Relaxed structures: W2Si

In W2Si, one Si atom in 8 was replaced by Ga or Sn. All runs used one cell of 24 atoms, in which the atoms and the lattice relaxed.

W2Si (I4/mcm), relaxed in r2SCAN-L (VASP):
{"group": "I4/mcm", "cell": {"a": 5.96, "c": 4.908}, "sites": [["Si", "4a", 0, 0, 0.25], ["W", "8h", 0.1596, 0.3404, 0.5]]}

W2Si (I4/mcm), relaxed in HSE06 (our DFT code):
{"group": "I4/mcm", "cell": {"a": 5.93, "c": 4.887}, "sites": [["Si", "4a", 0, 0, 0.25], ["W", "8h", 0.1598, 0.3402, 0.5]]}

Ga substituting for Si in W2Si (I4/mcm), 1 in 8, relaxed in r2SCAN (our DFT code):
{"group": "I422", "cell": {"a": 8.426, "c": 9.814}, "sites": [["Ga", "2a", 0, 0, 0], ["Si", "2b", 0, 0, 0.5], ["Si", "4c", 0, 0.5, 0], ["Si", "4d", 0, 0.5, 0.25], ["Si", "4e", 0, 0, 0.2507], ["W", "16k", 0.0906, 0.2493, 0.3752], ["W", "16k", 0.0915, 0.254, 0.8734]]}

Ga substituting for Si in W2Si (I4/mcm), 1 in 8, relaxed in PBEsol (our DFT code):
{"group": "I422", "cell": {"a": 8.407, "c": 9.783}, "sites": [["Ga", "2a", 0, 0, 0], ["Si", "2b", 0, 0, 0.5], ["Si", "4c", 0, 0.5, 0], ["Si", "4d", 0, 0.5, 0.25], ["Si", "4e", 0, 0, 0.2505], ["W", "16k", 0.0907, 0.2492, 0.3752], ["W", "16k", 0.0919, 0.2538, 0.8735]]}

Ga substituting for Si in W2Si (I4/mcm), 1 in 8, relaxed in r2SCAN-L (VASP):
{"group": "I422", "cell": {"a": 8.451, "c": 9.839}, "sites": [["Ga", "2a", 0, 0, 0], ["Si", "2b", 0, 0, 0.5], ["Si", "4c", 0, 0.5, 0], ["Si", "4d", 0, 0.5, 0.25], ["Si", "4e", 0, 0, 0.2507], ["W", "16k", 0.0906, 0.2493, 0.3753], ["W", "16k", 0.0915, 0.2541, 0.8734]]}

Ga substituting for Si in W2Si (I4/mcm), 1 in 8, relaxed in HSE06 (our DFT code):
{"group": "I422", "cell": {"a": 8.407, "c": 9.8}, "sites": [["Ga", "2a", 0, 0, 0], ["Si", "2b", 0, 0, 0.5], ["Si", "4c", 0, 0.5, 0], ["Si", "4d", 0, 0.5, 0.25], ["Si", "4e", 0, 0, 0.2507], ["W", "16k", 0.0905, 0.2491, 0.3753], ["W", "16k", 0.0913, 0.2543, 0.8731]]}

Sn substituting for Si in W2Si (I4/mcm), 1 in 8, relaxed in r2SCAN (our DFT code):
{"group": "I422", "cell": {"a": 8.488, "c": 9.891}, "sites": [["Si", "2b", 0, 0, 0.5], ["Si", "4c", 0, 0.5, 0], ["Si", "4d", 0, 0.5, 0.25], ["Si", "4e", 0, 0, 0.2575], ["Sn", "2a", 0, 0, 0], ["W", "16k", 0.0908, 0.2489, 0.376], ["W", "16k", 0.0951, 0.2594, 0.8681]]}

Sn substituting for Si in W2Si (I4/mcm), 1 in 8, relaxed in PBEsol (our DFT code):
{"group": "I422", "cell": {"a": 8.467, "c": 9.861}, "sites": [["Si", "2b", 0, 0, 0.5], ["Si", "4c", 0, 0.5, 0], ["Si", "4d", 0, 0.5, 0.25], ["Si", "4e", 0, 0, 0.2572], ["Sn", "2a", 0, 0, 0], ["W", "16k", 0.091, 0.249, 0.3759], ["W", "16k", 0.0954, 0.2592, 0.8683]]}

Sn substituting for Si in W2Si (I4/mcm), 1 in 8, relaxed in r2SCAN-L (VASP):
{"group": "I422", "cell": {"a": 8.515, "c": 9.916}, "sites": [["Si", "2b", 0, 0, 0.5], ["Si", "4c", 0, 0.5, 0], ["Si", "4d", 0, 0.5, 0.25], ["Si", "4e", 0, 0, 0.2575], ["Sn", "2a", 0, 0, 0], ["W", "16k", 0.0909, 0.249, 0.376], ["W", "16k", 0.095, 0.2595, 0.8682]]}

Sn substituting for Si in W2Si (I4/mcm), 1 in 8, relaxed in HSE06 (our DFT code):
{"group": "I422", "cell": {"a": 8.47, "c": 9.868}, "sites": [["Si", "2b", 0, 0, 0.5], ["Si", "4c", 0, 0.5, 0], ["Si", "4d", 0, 0.5, 0.25], ["Si", "4e", 0, 0, 0.2573], ["Sn", "2a", 0, 0, 0], ["W", "16k", 0.0907, 0.2486, 0.3761], ["W", "16k", 0.0952, 0.2596, 0.8677]]}
